Tetragonal LaCo2PbSi from first principles

This crystal was derived from LaCo2Ge2 (I4/mmm) by replacing 50% of the Ge by Si in an ordered pattern, then replacing Ge by Pb.

r2SCAN: meta-GGA DFT (our DFT code), gave the structure
HSE06: hybrid DFT (our DFT code), relaxed for itself
PBEsol: plane-wave DFT (our DFT code), relaxed for itself
PET-OMat-S: machine-learned potential, relaxed for itself

Computing times, on virtual CPUs of a shared AMD EPYC server
Method | k-points | One run
r2SCAN (our DFT code) | 10×10×10 | 67 s on 1 CPU
PBEsol (our DFT code) | 10×10×10 | 76 s on 1 CPU
mBEEF (VASP) | 10×10×10 | not given
r2SCAN+rVV10 (our DFT code) | 10×10×10 | 50 s on 1 CPU
HSE06 (our DFT code) | 8×8×8 | 1.8 min on 6 CPUs
PET-OMat-S | n/a | under 1 s on 1 CPU
PBEsol+DMFT (w2dynamics) | 10×10×10 | not given
One run is the wall time to compute the 5-atom cell from scratch, at fixed geometry with those k-points, plus any analysis of its bands, orbitals and charges, which differs between methods. DMFT's k-points and times are for primitive cells, which can have fewer atoms, and one run covers its bands and all the iterations of its loop.

The properties listed below are for a state with no moment on Co. HSE06 tends to make a metal's bands too wide and its moments too large, so a GGA is often nearer to measurement. The density of states is a broadened average over interpolated bands, and can be 20% or more from the value at the Fermi level itself.

The crystal is tetragonal (I4mm). Its primitive cell in extended XYZ format, in Å:
5
Lattice="0 4.0757 0 -4.0757 0 0 2.0379 2.0379 5.6844" pbc="T T T"
Co 0 2.038 3.081
Co -2.038 4.076 3.081
Si 0 4.076 4.006
Pb -2.038 2.038 1.461
La -2.038 2.038 5.424

At 0 K, r2SCAN finds no imaginary vibration at the zone centre.

Property | Method and value
Formation energy (eV/atom) | r2SCAN gives −0.307, HSE06 gives −0.209, PBEsol gives −0.391, PET-OMat-S gives −0.353
Volume per atom (Å³) | r2SCAN gives 18.89, HSE06 gives 18.57, PBEsol gives 18.33, PET-OMat-S gives 19.19
Bulk modulus (GPa) | PBEsol gives 103, PET-OMat-S gives 79
Density of states at E_F (states/eV per atom) | r2SCAN gives 0.61, HSE06 gives 0.31, PBEsol gives 0.74
Shear modulus (GPa) | PBEsol gives 52, PET-OMat-S gives 37
Debye temperature from elasticity (K) | PBEsol gives 304, PET-OMat-S gives 259
Highest phonon at Γ (cm⁻¹) | r2SCAN gives 395, HSE06 gives 394, PBEsol gives 401, PET-OMat-S gives 389

It has no band gap in r2SCAN. It has none in HSE06 either. Dynamical mean-field theory (PBEsol+DMFT in w2dynamics; U = 7.3 eV and J = 0.88 eV on Co d; no 4f states) describes the paramagnet at 600 K. Such results depend on U and J. The paramagnet is a Fermi liquid. It has a mass enhancement of 1.3 and no large unscreened d moment.